Relaxed structures: LiWO3

In LiWO3, every Li atom was replaced by Cu, Rb or Ag. Each began in the structure of LiWO3, and the atoms and the lattice relaxed within its symmetry.

RbWO3 (Pm-3m), unstable to distortion according to a learned potential, relaxed in PBEsol (VASP):
{"group": "Pm-3m", "cell": {"a": 3.964}, "sites": [["O", "3d", 0, 0, 0.5], ["Rb", "1b", 0.5, 0.5, 0.5], ["W", "1a", 0, 0, 0]]}

CuWO3 (Pm-3m), held on the lattice of LiWO3, relaxed in PBEsol (VASP):
{"group": "Pm-3m", "cell": {"a": 3.866}, "sites": [["Cu", "1b", 0.5, 0.5, 0.5], ["O", "3d", 0, 0, 0.5], ["W", "1a", 0, 0, 0]]}
